Relaxed structures: MnPd

One point defect at a time was put into MnPd: Mn vacancy; Mn-on-Pd antisite. The perfect cell has 32 atoms. Its lattice was held, and the atoms relaxed.

MnPd (P4/mmm), spin-polarized, relaxed in PBE (Quantum ESPRESSO):
{"group": "P4/mmm", "cell": {"a": 2.846, "c": 3.658}, "sites": [["Mn", "1d", 0.5, 0.5, 0.5], ["Pd", "1a", 0, 0, 0]]}

A neutral Mn vacancy in MnPd (P4/mmm), 32-atom cell, spin-polarized, relaxed in PBE (Quantum ESPRESSO):
{"group": "I4/mmm", "cell": {"a": 8.05, "c": 14.632}, "sites": [["Mn", "2b", 0, 0, 0.5], ["Mn", "4c", 0, 0.5, 0], ["Mn", "4d", 0, 0.5, 0.25], ["Mn", "4e", 0, 0, 0.2498], ["Mn", "8f", 0.25, 0.25, 0.25], ["Mn", "8h", 0.2482, 0.2482, 0], ["Pd", "16n", 0, 0.2478, 0.1245], ["Pd", "16n", 0, 0.2503, 0.3753]]}

A neutral Mn-on-Pd antisite in MnPd (P4/mmm), 32-atom cell, spin-polarized, relaxed in PBE (Quantum ESPRESSO):
{"group": "I-4m2", "cell": {"a": 8.05, "c": 14.632}, "sites": [["Mn", "2a", 0, 0, 0], ["Mn", "8i", 0, 0.2452, 0.1259], ["Mn", "8i", 0, 0.2493, 0.6239], ["Mn", "8i", 0, 0.2506, 0.3757], ["Mn", "8i", 0, 0.2552, 0.872], ["Pd", "2b", 0, 0, 0.5], ["Pd", "2c", 0, 0.5, 0.25], ["Pd", "2d", 0, 0.5, 0.75], ["Pd", "4e", 0, 0, 0.2506], ["Pd", "4f", 0, 0.5, 0.0009], ["Pd", "8g", 0.2444, 0.2444, 0], ["Pd", "8h", 0.2494, 0.2506, 0.25]]}
